Relaxed structures: ZrO2

In ZrO2, one Zr atom in 8 was replaced by Ti, Y or La. All runs used one cell of 24 atoms, in which the atoms and the lattice relaxed.

Ti substituting for Zr in ZrO2 (P21/c), 1 in 8, relaxed in LDA (Quantum ESPRESSO):
24
Lattice="4.1813 -0.015 5.1497 -5.0595 5.1509 -0.007 -5.0392 -5.1307 0.0062" pbc="T T T"
O -7.32 1.319 0.102
O -2.274 1.326 0.077
O -5.556 -0.803 0.795
O -0.518 -0.811 0.854
Zr -8.872 0.219 1.097
Zr -3.816 0.239 1.067
Zr -1.688 -2.355 1.524
Zr -1.634 2.777 1.469
O -4.934 -3.365 1.799
O -5.006 1.735 1.757
O -3.234 -1.239 2.48
O -3.158 3.89 2.47
O -2.749 -3.863 2.722
O -2.696 1.253 2.661
O -0.904 -1.713 3.4
O -0.847 3.38 3.418
Ti -4.342 -2.828 3.644
Zr -4.259 2.351 3.645
Zr -2.131 -0.248 4.051
Zr 2.968 -0.222 4.077
O -5.423 0.852 4.348
O -0.345 0.902 4.277
O -3.676 -1.395 5.004
O 1.404 -1.339 5.049

Y substituting for Zr in ZrO2 (P21/c), 1 in 8, relaxed in LDA (Quantum ESPRESSO):
24
Lattice="4.2772 0.0088 5.1899 -5.1704 5.1738 0.0129 -5.1935 -5.1961 0.0138" pbc="T T T"
O -7.537 1.336 0.106
O -2.332 1.29 0.158
O -5.615 -0.944 0.847
O -0.459 -0.919 0.787
Zr -9.105 0.202 1.105
Zr -3.909 0.208 1.1
Zr -1.708 -2.382 1.514
Zr -1.732 2.809 1.527
O -5.212 -3.522 1.729
O -5.143 1.694 1.803
O -3.199 -1.215 2.487
O -3.364 3.917 2.521
O -2.753 -3.966 2.645
O -2.811 1.281 2.73
O -0.944 -1.74 3.426
O -1.036 3.518 3.372
Y -4.384 -2.77 3.695
Zr -4.369 2.373 3.705
Zr -2.145 -0.211 4.142
Zr 2.982 -0.187 4.101
O -0.445 0.808 4.43
O -5.599 0.853 4.383
O 1.449 -1.33 5.101
O -3.672 -1.266 5.186

La substituting for Zr in ZrO2 (P21/c), 1 in 8, spin-polarized, relaxed in LDA (Quantum ESPRESSO):
24
Lattice="4.3349 0.0293 5.2626 -5.1632 5.209 -0.0296 -5.2263 -5.271 -0.0368" pbc="T T T"
O -7.896 -1.25 -0.027
O -7.54 1.354 0.037
O -2.325 1.292 0.164
O -0.438 -0.9 0.778
O -5.62 -0.96 0.912
Zr -9.114 0.199 1.019
Zr -3.914 0.173 1.097
Zr -1.659 -2.404 1.485
Zr -1.749 2.829 1.501
O -5.242 -3.547 1.613
O -5.066 1.759 1.723
O -3.103 -1.193 2.457
O -3.414 3.961 2.482
O -2.734 -4.037 2.605
O -2.791 1.274 2.73
O -1.27 3.429 3.429
O -0.957 -1.836 3.475
La -4.456 -2.73 3.704
Zr -4.328 2.397 3.701
Zr -2.071 -0.204 4.147
Zr 3.024 -0.121 4.169
O -5.503 0.75 4.294
O -0.343 0.672 4.451
O 1.519 -1.327 5.148
